Relaxed structures: Ta2Nb2C3

In Ta2Nb2C3, every Nb atom was replaced by Ti, V or Mo. Each began in the structure of Ta2Nb2C3, and the atoms and the lattice relaxed within its symmetry.

Ta2Nb2C3 (R3m), relaxed in r2SCAN (our DFT code):
{"group": "R3m", "cell": {"a": 3.128, "c": 30.726}, "sites": [["C", "3a", 0, 0, 0.0852], ["C", "3a", 0, 0, 0.5023], ["C", "3a", 0, 0, 0.9957], ["Nb", "3a", 0, 0, 0.3735], ["Nb", "3a", 0, 0, 0.6246], ["Ta", "3a", 0, 0, 0.2094], ["Ta", "3a", 0, 0, 0.7943]]}

Ta2Nb2C3 (R3m), relaxed in optPBE-vdW (VASP):
{"group": "R3m", "cell": {"a": 3.145, "c": 30.873}, "sites": [["C", "3a", 0, 0, 0.0849], ["C", "3a", 0, 0, 0.5025], ["C", "3a", 0, 0, 0.9957], ["Nb", "3a", 0, 0, 0.3734], ["Nb", "3a", 0, 0, 0.6245], ["Ta", "3a", 0, 0, 0.2097], ["Ta", "3a", 0, 0, 0.7942]]}

Ta2Nb2C3 (R3m), relaxed in r2SCAN+rVV10 (our DFT code):
{"group": "R3m", "cell": {"a": 3.121, "c": 30.673}, "sites": [["C", "3a", 0, 0, 0.0043], ["C", "3a", 0, 0, 0.4977], ["C", "3a", 0, 0, 0.9148], ["Nb", "3a", 0, 0, 0.3755], ["Nb", "3a", 0, 0, 0.6265], ["Ta", "3a", 0, 0, 0.2057], ["Ta", "3a", 0, 0, 0.7905]]}

Ta2Nb2C3 (R3m), relaxed in HSE06 (our DFT code):
{"group": "R3m", "cell": {"a": 3.114, "c": 30.605}, "sites": [["C", "3a", 0, 0, 0.0849], ["C", "3a", 0, 0, 0.5022], ["C", "3a", 0, 0, 0.9959], ["Nb", "3a", 0, 0, 0.3734], ["Nb", "3a", 0, 0, 0.625], ["Ta", "3a", 0, 0, 0.2095], ["Ta", "3a", 0, 0, 0.7942]]}

Ta2Ti2C3 (R3m), relaxed in r2SCAN (our DFT code):
{"group": "R3m", "cell": {"a": 3.116, "c": 29.821}, "sites": [["C", "3a", 0, 0, 0.0825], ["C", "3a", 0, 0, 0.5032], ["C", "3a", 0, 0, 0.9961], ["Ta", "3a", 0, 0, 0.2089], ["Ta", "3a", 0, 0, 0.7916], ["Ti", "3a", 0, 0, 0.3748], ["Ti", "3a", 0, 0, 0.628]]}

Ta2Ti2C3 (R3m), relaxed in PBEsol (our DFT code):
{"group": "R3m", "cell": {"a": 3.099, "c": 29.56}, "sites": [["C", "3a", 0, 0, 0.082], ["C", "3a", 0, 0, 0.5032], ["C", "3a", 0, 0, 0.9964], ["Ta", "3a", 0, 0, 0.2091], ["Ta", "3a", 0, 0, 0.7915], ["Ti", "3a", 0, 0, 0.3747], ["Ti", "3a", 0, 0, 0.6282]]}

Ta2Ti2C3 (R3m), relaxed in optPBE-vdW (VASP):
{"group": "R3m", "cell": {"a": 3.135, "c": 29.966}, "sites": [["C", "3a", 0, 0, 0.0823], ["C", "3a", 0, 0, 0.5032], ["C", "3a", 0, 0, 0.996], ["Ta", "3a", 0, 0, 0.2093], ["Ta", "3a", 0, 0, 0.7916], ["Ti", "3a", 0, 0, 0.3747], ["Ti", "3a", 0, 0, 0.6279]]}

Ta2Ti2C3 (R3m), relaxed in r2SCAN+rVV10 (our DFT code):
{"group": "R3m", "cell": {"a": 3.11, "c": 29.751}, "sites": [["C", "3a", 0, 0, 0.0824], ["C", "3a", 0, 0, 0.5032], ["C", "3a", 0, 0, 0.9961], ["Ta", "3a", 0, 0, 0.209], ["Ta", "3a", 0, 0, 0.7917], ["Ti", "3a", 0, 0, 0.3748], ["Ti", "3a", 0, 0, 0.6278]]}

Ta2Ti2C3 (R3m), relaxed in HSE06 (our DFT code):
{"group": "R3m", "cell": {"a": 3.11, "c": 29.652}, "sites": [["C", "3a", 0, 0, 0.0821], ["C", "3a", 0, 0, 0.5031], ["C", "3a", 0, 0, 0.9962], ["Ta", "3a", 0, 0, 0.2086], ["Ta", "3a", 0, 0, 0.7917], ["Ti", "3a", 0, 0, 0.3751], ["Ti", "3a", 0, 0, 0.6283]]}

Ta2V2C3 (R3m), relaxed in PBEsol (our DFT code):
{"group": "R3m", "cell": {"a": 3.018, "c": 29.026}, "sites": [["C", "3a", 0, 0, 0.0037], ["C", "3a", 0, 0, 0.4969], ["C", "3a", 0, 0, 0.9208], ["Ta", "3a", 0, 0, 0.2086], ["Ta", "3a", 0, 0, 0.7863], ["V", "3a", 0, 0, 0.3707], ["V", "3a", 0, 0, 0.628]]}

Ta2V2C3 (R3m), relaxed in optPBE-vdW (VASP):
{"group": "R3m", "cell": {"a": 3.054, "c": 29.429}, "sites": [["C", "3a", 0, 0, 0.0796], ["C", "3a", 0, 0, 0.503], ["C", "3a", 0, 0, 0.9959], ["Ta", "3a", 0, 0, 0.2138], ["Ta", "3a", 0, 0, 0.7915], ["V", "3a", 0, 0, 0.3721], ["V", "3a", 0, 0, 0.6291]]}

Ta2V2C3 (R3m), relaxed in r2SCAN+rVV10 (our DFT code):
{"group": "R3m", "cell": {"a": 3.025, "c": 29.226}, "sites": [["C", "3a", 0, 0, 0.0041], ["C", "3a", 0, 0, 0.4971], ["C", "3a", 0, 0, 0.9203], ["Ta", "3a", 0, 0, 0.2084], ["Ta", "3a", 0, 0, 0.7863], ["V", "3a", 0, 0, 0.371], ["V", "3a", 0, 0, 0.6278]]}

Ta2V2C3 (R3m), relaxed in HSE06 (our DFT code):
{"group": "R3m", "cell": {"a": 3.016, "c": 29.136}, "sites": [["C", "3a", 0, 0, 0.004], ["C", "3a", 0, 0, 0.4972], ["C", "3a", 0, 0, 0.9208], ["Ta", "3a", 0, 0, 0.2086], ["Ta", "3a", 0, 0, 0.7862], ["V", "3a", 0, 0, 0.3705], ["V", "3a", 0, 0, 0.6276]]}

Ta2Mo2C3 (R3m), relaxed in r2SCAN (our DFT code):
{"group": "R3m", "cell": {"a": 3.064, "c": 30.278}, "sites": [["C", "3a", 0, 0, 0.083], ["C", "3a", 0, 0, 0.5031], ["C", "3a", 0, 0, 0.996], ["Mo", "3a", 0, 0, 0.3729], ["Mo", "3a", 0, 0, 0.6243], ["Ta", "3a", 0, 0, 0.2114], ["Ta", "3a", 0, 0, 0.7943]]}

Ta2Mo2C3 (R3m), relaxed in PBEsol (our DFT code):
{"group": "R3m", "cell": {"a": 3.049, "c": 30.075}, "sites": [["C", "3a", 0, 0, 0.0827], ["C", "3a", 0, 0, 0.5034], ["C", "3a", 0, 0, 0.9961], ["Mo", "3a", 0, 0, 0.3728], ["Mo", "3a", 0, 0, 0.6245], ["Ta", "3a", 0, 0, 0.2115], ["Ta", "3a", 0, 0, 0.7941]]}

Ta2Mo2C3 (R3m), relaxed in optPBE-vdW (VASP):
{"group": "R3m", "cell": {"a": 3.086, "c": 30.452}, "sites": [["C", "3a", 0, 0, 0.0041], ["C", "3a", 0, 0, 0.4967], ["C", "3a", 0, 0, 0.9171], ["Mo", "3a", 0, 0, 0.3758], ["Mo", "3a", 0, 0, 0.6272], ["Ta", "3a", 0, 0, 0.2058], ["Ta", "3a", 0, 0, 0.7884]]}

Ta2Mo2C3 (R3m), relaxed in r2SCAN+rVV10 (our DFT code):
{"group": "R3m", "cell": {"a": 3.058, "c": 30.231}, "sites": [["C", "3a", 0, 0, 0.083], ["C", "3a", 0, 0, 0.5032], ["C", "3a", 0, 0, 0.996], ["Mo", "3a", 0, 0, 0.3729], ["Mo", "3a", 0, 0, 0.6241], ["Ta", "3a", 0, 0, 0.2115], ["Ta", "3a", 0, 0, 0.7943]]}

Ta2Mo2C3 (R3m), relaxed in HSE06 (our DFT code):
{"group": "R3m", "cell": {"a": 3.056, "c": 30.02}, "sites": [["C", "3a", 0, 0, 0.0826], ["C", "3a", 0, 0, 0.5032], ["C", "3a", 0, 0, 0.996], ["Mo", "3a", 0, 0, 0.3725], ["Mo", "3a", 0, 0, 0.6249], ["Ta", "3a", 0, 0, 0.2116], ["Ta", "3a", 0, 0, 0.7942]]}

Ta2V2C3 (R3m), held on the lattice of Ta2Nb2C3, relaxed in r2SCAN (our DFT code):
{"group": "R3m", "cell": {"a": 3.127, "c": 30.729}, "sites": [["C", "3a", 0, 0, 0.0808], ["C", "3a", 0, 0, 0.5016], ["C", "3a", 0, 0, 0.9961], ["Ta", "3a", 0, 0, 0.2105], ["Ta", "3a", 0, 0, 0.7914], ["V", "3a", 0, 0, 0.3732], ["V", "3a", 0, 0, 0.6314]]}

Ta2V2C3 (R3m), held on the lattice of Ta2Nb2C3, relaxed in PBEsol (our DFT code):
{"group": "R3m", "cell": {"a": 3.11, "c": 30.511}, "sites": [["C", "3a", 0, 0, 0.0802], ["C", "3a", 0, 0, 0.5017], ["C", "3a", 0, 0, 0.9969], ["Ta", "3a", 0, 0, 0.2104], ["Ta", "3a", 0, 0, 0.7912], ["V", "3a", 0, 0, 0.3728], ["V", "3a", 0, 0, 0.6317]]}

Ta2V2C3 (R3m), held on the lattice of Ta2Nb2C3, relaxed in optPBE-vdW (VASP):
{"group": "R3m", "cell": {"a": 3.144, "c": 30.877}, "sites": [["C", "3a", 0, 0, 0.0038], ["C", "3a", 0, 0, 0.4982], ["C", "3a", 0, 0, 0.9193], ["Ta", "3a", 0, 0, 0.2087], ["Ta", "3a", 0, 0, 0.7892], ["V", "3a", 0, 0, 0.3688], ["V", "3a", 0, 0, 0.627]]}

Ta2V2C3 (R3m), held on the lattice of Ta2Nb2C3, relaxed in r2SCAN+rVV10 (our DFT code):
{"group": "R3m", "cell": {"a": 3.121, "c": 30.671}, "sites": [["C", "3a", 0, 0, 0.0039], ["C", "3a", 0, 0, 0.4983], ["C", "3a", 0, 0, 0.9192], ["Ta", "3a", 0, 0, 0.2085], ["Ta", "3a", 0, 0, 0.7893], ["V", "3a", 0, 0, 0.3688], ["V", "3a", 0, 0, 0.6269]]}

Ta2V2C3 (R3m), held on the lattice of Ta2Nb2C3, relaxed in HSE06 (our DFT code):
{"group": "R3m", "cell": {"a": 3.114, "c": 30.612}, "sites": [["C", "3a", 0, 0, 0.0039], ["C", "3a", 0, 0, 0.4986], ["C", "3a", 0, 0, 0.9197], ["Ta", "3a", 0, 0, 0.2088], ["Ta", "3a", 0, 0, 0.7893], ["V", "3a", 0, 0, 0.3682], ["V", "3a", 0, 0, 0.6264]]}
